Relaxed structures: BaSr2S3

In BaSr2S3, every Sr atom was replaced by Ca or Cd. Each began in the structure of BaSr2S3, and the atoms and the lattice relaxed within its symmetry.

BaSr2S3 (Immm), relaxed in LDA (Quantum ESPRESSO):
{"group": "Immm", "cell": {"a": 4.256, "b": 6.057, "c": 12.817}, "sites": [["Ba", "2a", 0, 0, 0], ["S", "2d", 0, 0.5, 0], ["S", "4j", 0, 0.5, 0.3244], ["Sr", "4i", 0, 0, 0.3336]]}

BaSr2S3 (Immm), relaxed in N12 (VASP):
{"group": "Immm", "cell": {"a": 4.302, "b": 6.12, "c": 12.953}, "sites": [["Ba", "2a", 0, 0, 0], ["S", "2d", 0, 0.5, 0], ["S", "4j", 0, 0.5, 0.3251], ["Sr", "4i", 0, 0, 0.3331]]}

BaSr2S3 (Immm), relaxed in HSEsol (our DFT code):
{"group": "Immm", "cell": {"a": 4.304, "b": 6.121, "c": 12.955}, "sites": [["Ba", "2a", 0, 0, 0], ["S", "2d", 0, 0.5, 0], ["S", "4j", 0, 0.5, 0.3252], ["Sr", "4i", 0, 0, 0.3333]]}

BaCa2S3 (Immm), relaxed in r2SCAN (our DFT code):
{"group": "Immm", "cell": {"a": 4.17, "b": 6.039, "c": 12.66}, "sites": [["Ba", "2a", 0, 0, 0], ["Ca", "4i", 0, 0, 0.3329], ["S", "2d", 0, 0.5, 0], ["S", "4j", 0, 0.5, 0.317]]}

BaCa2S3 (Immm), relaxed in PBEsol (our DFT code):
{"group": "Immm", "cell": {"a": 4.12, "b": 5.965, "c": 12.501}, "sites": [["Ba", "2a", 0, 0, 0], ["Ca", "4i", 0, 0, 0.3333], ["S", "2d", 0, 0.5, 0], ["S", "4j", 0, 0.5, 0.3173]]}

BaCa2S3 (Immm), relaxed in N12 (VASP):
{"group": "Immm", "cell": {"a": 4.114, "b": 5.967, "c": 12.495}, "sites": [["Ba", "2a", 0, 0, 0], ["Ca", "4i", 0, 0, 0.3327], ["S", "2d", 0, 0.5, 0], ["S", "4j", 0, 0.5, 0.3169]]}

BaCa2S3 (Immm), relaxed in HSEsol (our DFT code):
{"group": "Immm", "cell": {"a": 4.129, "b": 5.975, "c": 12.523}, "sites": [["Ba", "2a", 0, 0, 0], ["Ca", "4i", 0, 0, 0.3332], ["S", "2d", 0, 0.5, 0], ["S", "4j", 0, 0.5, 0.3175]]}

BaCa2S3 (Immm), relaxed in HSE06 (our DFT code):
{"group": "Immm", "cell": {"a": 4.17, "b": 6.032, "c": 12.643}, "sites": [["Ba", "2a", 0, 0, 0], ["Ca", "4i", 0, 0, 0.3328], ["S", "2d", 0, 0.5, 0], ["S", "4j", 0, 0.5, 0.3176]]}

BaCa2S3 (Immm), relaxed in LDA (SIESTA):
{"group": "Immm", "cell": {"a": 4.089, "b": 5.924, "c": 12.405}, "sites": [["Ba", "2a", 0, 0, 0], ["Ca", "4i", 0, 0, 0.3337], ["S", "2d", 0, 0.5, 0], ["S", "4j", 0, 0.5, 0.3166]]}

BaCd2S3 (Immm), unstable to distortion according to a learned potential, relaxed in PBEsol (our DFT code):
{"group": "Immm", "cell": {"a": 3.98, "b": 5.964, "c": 11.892}, "sites": [["Ba", "2a", 0, 0, 0], ["Cd", "4i", 0, 0, 0.3337], ["S", "2d", 0, 0.5, 0], ["S", "4j", 0, 0.5, 0.3071]]}

BaCd2S3 (Immm), unstable to distortion according to a learned potential, relaxed in LDA (Quantum ESPRESSO):
{"group": "Immm", "cell": {"a": 3.944, "b": 5.905, "c": 11.775}, "sites": [["Ba", "2a", 0, 0, 0], ["Cd", "4i", 0, 0, 0.3345], ["S", "2d", 0, 0.5, 0], ["S", "4j", 0, 0.5, 0.3064]]}

BaCd2S3 (Immm), unstable to distortion according to a learned potential, relaxed in N12 (VASP):
{"group": "Immm", "cell": {"a": 3.986, "b": 6.012, "c": 11.933}, "sites": [["Ba", "2a", 0, 0, 0], ["Cd", "4i", 0, 0, 0.332], ["S", "2d", 0, 0.5, 0], ["S", "4j", 0, 0.5, 0.3074]]}

BaCd2S3 (Immm), unstable to distortion according to a learned potential, relaxed in HSEsol (our DFT code):
{"group": "Immm", "cell": {"a": 3.969, "b": 5.967, "c": 11.919}, "sites": [["Ba", "2a", 0, 0, 0], ["Cd", "4i", 0, 0, 0.3329], ["S", "2d", 0, 0.5, 0], ["S", "4j", 0, 0.5, 0.3071]]}

BaCd2S3 (Immm), unstable to distortion according to a learned potential, relaxed in HSE06 (our DFT code):
{"group": "Immm", "cell": {"a": 4.012, "b": 6.048, "c": 12.059}, "sites": [["Ba", "2a", 0, 0, 0], ["Cd", "4i", 0, 0, 0.3321], ["S", "2d", 0, 0.5, 0], ["S", "4j", 0, 0.5, 0.3075]]}

BaCd2S3 (Immm), held on the lattice of BaSr2S3, relaxed in r2SCAN (our DFT code):
{"group": "Immm", "cell": {"a": 4.355, "b": 6.194, "c": 13.112}, "sites": [["Ba", "2a", 0, 0, 0], ["Cd", "4i", 0, 0, 0.3206], ["S", "2d", 0, 0.5, 0], ["S", "4j", 0, 0.5, 0.3058]]}

BaCd2S3 (Immm), held on the lattice of BaSr2S3, relaxed in PBEsol (our DFT code):
{"group": "Immm", "cell": {"a": 4.299, "b": 6.114, "c": 12.941}, "sites": [["Ba", "2a", 0, 0, 0], ["Cd", "4i", 0, 0, 0.3222], ["S", "2d", 0, 0.5, 0], ["S", "4j", 0, 0.5, 0.3057]]}

BaCd2S3 (Immm), held on the lattice of BaSr2S3, relaxed in N12 (VASP):
{"group": "Immm", "cell": {"a": 4.302, "b": 6.12, "c": 12.953}, "sites": [["Ba", "2a", 0, 0, 0], ["Cd", "4i", 0, 0, 0.3202], ["S", "2d", 0, 0.5, 0], ["S", "4j", 0, 0.5, 0.3061]]}

BaCd2S3 (Immm), held on the lattice of BaSr2S3, relaxed in HSEsol (our DFT code):
{"group": "Immm", "cell": {"a": 4.304, "b": 6.121, "c": 12.956}, "sites": [["Ba", "2a", 0, 0, 0], ["Cd", "4i", 0, 0, 0.3204], ["S", "2d", 0, 0.5, 0], ["S", "4j", 0, 0.5, 0.3051]]}

BaCd2S3 (Immm), held on the lattice of BaSr2S3, relaxed in HSE06 (our DFT code):
{"group": "Immm", "cell": {"a": 4.348, "b": 6.183, "c": 13.087}, "sites": [["Ba", "2a", 0, 0, 0], ["Cd", "4i", 0, 0, 0.3197], ["S", "2d", 0, 0.5, 0], ["S", "4j", 0, 0.5, 0.3056]]}

BaCd2S3 (Immm), held on the lattice of BaSr2S3, relaxed in LDA (SIESTA):
{"group": "Immm", "cell": {"a": 4.27, "b": 6.074, "c": 12.852}, "sites": [["Ba", "2a", 0, 0, 0], ["Cd", "4i", 0, 0, 0.3248], ["S", "2d", 0, 0.5, 0], ["S", "4j", 0, 0.5, 0.3058]]}
